Relaxed structures: Sc4AsTe3

In Sc4AsTe3, one Te atom in 12 (site 1 of 2) was replaced by P, Br or I. All runs used one cell of 32 atoms, in which the atoms and the lattice relaxed.

Sc4AsTe3 (I4/mmm), relaxed in PBEsol (our DFT code):
{"group": "I4/mmm", "cell": {"a": 5.699, "c": 11.526}, "sites": [["As", "2a", 0, 0, 0], ["Sc", "4c", 0, 0.5, 0], ["Sc", "4e", 0, 0, 0.2257], ["Te", "2b", 0, 0, 0.5], ["Te", "4d", 0, 0.5, 0.25]]}

Sc4AsTe3 (I4/mmm), relaxed in vdW-DF3-opt2 (Quantum ESPRESSO):
{"group": "I4/mmm", "cell": {"a": 5.74, "c": 11.6}, "sites": [["As", "2a", 0, 0, 0], ["Sc", "4c", 0, 0.5, 0], ["Sc", "4e", 0, 0, 0.2259], ["Te", "2b", 0, 0, 0.5], ["Te", "4d", 0, 0.5, 0.25]]}

Sc4AsTe3 (I4/mmm), relaxed in HSE06 (our DFT code):
{"group": "I4/mmm", "cell": {"a": 5.741, "c": 11.69}, "sites": [["As", "2a", 0, 0, 0], ["Sc", "4c", 0, 0.5, 0], ["Sc", "4e", 0, 0, 0.2215], ["Te", "2b", 0, 0, 0.5], ["Te", "4d", 0, 0.5, 0.25]]}

P substituting for Te (site 1 of 2) in Sc4AsTe3 (I4/mmm), 1 in 12, relaxed in r2SCAN (our DFT code):
{"group": "I4/mmm", "cell": {"a": 8.122, "c": 23.164}, "sites": [["As", "4c", 0, 0.5, 0], ["As", "4e", 0, 0, 0.2441], ["P", "2a", 0, 0, 0], ["Sc", "4e", 0, 0, 0.1234], ["Sc", "4e", 0, 0, 0.3588], ["Sc", "8f", 0.25, 0.25, 0.25], ["Sc", "8g", 0, 0.5, 0.1123], ["Sc", "8h", 0.2306, 0.2306, 0], ["Te", "2b", 0, 0, 0.5], ["Te", "4d", 0, 0.5, 0.25], ["Te", "16m", 0.2481, 0.2481, 0.3753]]}

P substituting for Te (site 1 of 2) in Sc4AsTe3 (I4/mmm), 1 in 12, relaxed in PBEsol (our DFT code):
{"group": "I4/mmm", "cell": {"a": 8.02, "c": 22.819}, "sites": [["As", "4c", 0, 0.5, 0], ["As", "4e", 0, 0, 0.2431], ["P", "2a", 0, 0, 0], ["Sc", "4e", 0, 0, 0.1207], ["Sc", "4e", 0, 0, 0.359], ["Sc", "8f", 0.25, 0.25, 0.25], ["Sc", "8g", 0, 0.5, 0.1137], ["Sc", "8h", 0.2307, 0.2307, 0], ["Te", "2b", 0, 0, 0.5], ["Te", "4d", 0, 0.5, 0.25], ["Te", "16m", 0.248, 0.248, 0.3753]]}

P substituting for Te (site 1 of 2) in Sc4AsTe3 (I4/mmm), 1 in 12, relaxed in HSE06 (our DFT code):
{"group": "I4/mmm", "cell": {"a": 8.082, "c": 23.092}, "sites": [["As", "4c", 0, 0.5, 0], ["As", "4e", 0, 0, 0.2434], ["P", "2a", 0, 0, 0], ["Sc", "4e", 0, 0, 0.1234], ["Sc", "4e", 0, 0, 0.3579], ["Sc", "8f", 0.25, 0.25, 0.25], ["Sc", "8g", 0, 0.5, 0.1121], ["Sc", "8h", 0.2308, 0.2308, 0], ["Te", "2b", 0, 0, 0.5], ["Te", "4d", 0, 0.5, 0.25], ["Te", "16m", 0.2478, 0.2478, 0.3752]]}

Br substituting for Te (site 1 of 2) in Sc4AsTe3 (I4/mmm), 1 in 12, relaxed in r2SCAN (our DFT code):
{"group": "I4/mmm", "cell": {"a": 8.125, "c": 23.59}, "sites": [["As", "4c", 0, 0.5, 0], ["As", "4e", 0, 0, 0.2551], ["Br", "2a", 0, 0, 0], ["Sc", "4e", 0, 0, 0.147], ["Sc", "4e", 0, 0, 0.3655], ["Sc", "8f", 0.25, 0.25, 0.25], ["Sc", "8g", 0, 0.5, 0.11], ["Sc", "8h", 0.2475, 0.2475, 0.5], ["Te", "2b", 0, 0, 0.5], ["Te", "4d", 0, 0.5, 0.25], ["Te", "16m", 0.2473, 0.2473, 0.1246]]}

Br substituting for Te (site 1 of 2) in Sc4AsTe3 (I4/mmm), 1 in 12, relaxed in PBEsol (our DFT code):
{"group": "I4/mmm", "cell": {"a": 8.028, "c": 23.158}, "sites": [["As", "4c", 0, 0.5, 0], ["As", "4e", 0, 0, 0.2548], ["Br", "2a", 0, 0, 0], ["Sc", "4e", 0, 0, 0.145], ["Sc", "4e", 0, 0, 0.3669], ["Sc", "8f", 0.25, 0.25, 0.25], ["Sc", "8g", 0, 0.5, 0.1118], ["Sc", "8h", 0.2483, 0.2483, 0.5], ["Te", "2b", 0, 0, 0.5], ["Te", "4d", 0, 0.5, 0.25], ["Te", "16m", 0.2476, 0.2476, 0.1247]]}

Br substituting for Te (site 1 of 2) in Sc4AsTe3 (I4/mmm), 1 in 12, relaxed in HSE06 (our DFT code):
{"group": "I4/mmm", "cell": {"a": 8.079, "c": 23.573}, "sites": [["As", "4c", 0, 0.5, 0], ["As", "4e", 0, 0, 0.2554], ["Br", "2a", 0, 0, 0], ["Sc", "4e", 0, 0, 0.1479], ["Sc", "4e", 0, 0, 0.3648], ["Sc", "8f", 0.25, 0.25, 0.25], ["Sc", "8g", 0, 0.5, 0.1092], ["Sc", "8h", 0.2481, 0.2481, 0.5], ["Te", "2b", 0, 0, 0.5], ["Te", "4d", 0, 0.5, 0.25], ["Te", "16m", 0.2472, 0.2472, 0.1247]]}

I substituting for Te (site 1 of 2) in Sc4AsTe3 (I4/mmm), 1 in 12, relaxed in r2SCAN (our DFT code):
{"group": "I4/mmm", "cell": {"a": 8.165, "c": 23.562}, "sites": [["As", "4c", 0, 0.5, 0], ["As", "4e", 0, 0, 0.2549], ["I", "2a", 0, 0, 0], ["Sc", "4e", 0, 0, 0.1465], ["Sc", "4e", 0, 0, 0.3653], ["Sc", "8f", 0.25, 0.25, 0.25], ["Sc", "8g", 0, 0.5, 0.1104], ["Sc", "8h", 0.2421, 0.2421, 0.5], ["Te", "2b", 0, 0, 0.5], ["Te", "4d", 0, 0.5, 0.25], ["Te", "16m", 0.2476, 0.2476, 0.1248]]}

I substituting for Te (site 1 of 2) in Sc4AsTe3 (I4/mmm), 1 in 12, relaxed in PBEsol (our DFT code):
{"group": "I4/mmm", "cell": {"a": 8.065, "c": 23.133}, "sites": [["As", "4c", 0, 0.5, 0], ["As", "4e", 0, 0, 0.255], ["I", "2a", 0, 0, 0], ["Sc", "4e", 0, 0, 0.1449], ["Sc", "4e", 0, 0, 0.3674], ["Sc", "8f", 0.25, 0.25, 0.25], ["Sc", "8g", 0, 0.5, 0.1123], ["Sc", "8h", 0.2426, 0.2426, 0.5], ["Te", "2b", 0, 0, 0.5], ["Te", "4d", 0, 0.5, 0.25], ["Te", "16m", 0.2477, 0.2477, 0.1248]]}

I substituting for Te (site 1 of 2) in Sc4AsTe3 (I4/mmm), 1 in 12, relaxed in vdW-DF3-opt2 (Quantum ESPRESSO):
{"group": "I4/mmm", "cell": {"a": 8.124, "c": 23.28}, "sites": [["As", "4c", 0, 0.5, 0], ["As", "4e", 0, 0, 0.2551], ["I", "2a", 0, 0, 0], ["Sc", "4e", 0, 0, 0.145], ["Sc", "4e", 0, 0, 0.3676], ["Sc", "8f", 0.25, 0.25, 0.25], ["Sc", "8g", 0, 0.5, 0.1124], ["Sc", "8h", 0.2421, 0.2421, 0.5], ["Te", "2b", 0, 0, 0.5], ["Te", "4d", 0, 0.5, 0.25], ["Te", "16m", 0.2477, 0.2477, 0.1248]]}

I substituting for Te (site 1 of 2) in Sc4AsTe3 (I4/mmm), 1 in 12, relaxed in HSE06 (our DFT code):
{"group": "I4/mmm", "cell": {"a": 8.117, "c": 23.531}, "sites": [["As", "4c", 0, 0.5, 0], ["As", "4e", 0, 0, 0.2551], ["I", "2a", 0, 0, 0], ["Sc", "4e", 0, 0, 0.1472], ["Sc", "4e", 0, 0, 0.3647], ["Sc", "8f", 0.25, 0.25, 0.25], ["Sc", "8g", 0, 0.5, 0.1097], ["Sc", "8h", 0.2428, 0.2428, 0.5], ["Te", "2b", 0, 0, 0.5], ["Te", "4d", 0, 0.5, 0.25], ["Te", "16m", 0.2475, 0.2475, 0.1248]]}
